Ag3TlGa2Te6 (I-4)

Ag3TlGa2Te6 was built from Ag3InGa2Se6 (I-4) by replacing In by Tl, then replacing Se by Te.

How was it computed?
r2SCAN: meta-GGA DFT (our DFT code), gave the structure
HSE06: hybrid DFT (VASP), at the r2SCAN geometry
PBEsol: plane-wave DFT (our DFT code), relaxed for itself

Computing times, on virtual CPUs of a shared AMD EPYC server
Method | k-points | One run
r2SCAN (our DFT code) | 3×3×3 | 3.2 min on 2 CPUs
PBEsol (our DFT code) | 3×3×3 | 2 min on 2 CPUs
OFR2 (VASP) | 3×3×3 | not given
r2SCAN+SOC (our DFT code) | 3×3×3 | 3.5 min on 12 CPUs
HSE06 (VASP) | 2×2×2 | not given
HSEsol (our DFT code) | 3×3×3 | 4 min on 8 CPUs
One run is the wall time to compute the 24-atom cell from scratch, at fixed geometry with those k-points, plus any analysis of its bands, orbitals and charges, which differs between methods. Semilocal runs correct the energies, forces and stresses of HSEsol (our DFT code) for a coarse k-mesh, and a single run's time leaves them out.

Spin-orbit coupling is left out of the properties listed below, though the crystal holds Te and Tl.

Where are the atoms?
{"space_group": "I-4 (No. 82)", "abc_angstrom": [6.425, 6.425, 37.446], "angles": [90, 90, 90], "sites": [["Ga", "2b", 0, 0, 0.5], ["Ga", "2d", 0.5, 0, 0.25], ["Ga", "4f", 0, 0.5, 0.0801], ["Te", "8g", 0.2488, 0.269, 0.0399], ["Te", "8g", 0.2362, 0.2565, 0.3802], ["Te", "8g", 0.2708, 0.25, 0.21], ["Ag", "2a", 0, 0, 0], ["Ag", "2c", 0, 0.5, 0.25], ["Ag", "4e", 0, 0, 0.3364], ["Ag", "4f", 0.5, 0, 0.0799], ["Tl", "4e", 0, 0, 0.1661]]}

What does the calculation predict?
Property | r2SCAN | HSE06 | PBEsol
Band gap (eV) | 0.32 | 0.71 | 0.00
Formation energy (eV/atom) | −0.278 | n/a | −0.166
Volume per atom (Å³) | 32.21 | n/a | 31.26
Bulk modulus (GPa) | 43 | n/a | 46
Harmonic-mean electron mass (m_e) | 0.044 | n/a | n/a

In r2SCAN the valence edge is mainly Te p; the conduction edge is mainly Te p, Ag s and Te s.

What is known of its stability?
At 0 K, PBEsol finds no imaginary vibration at the zone centre.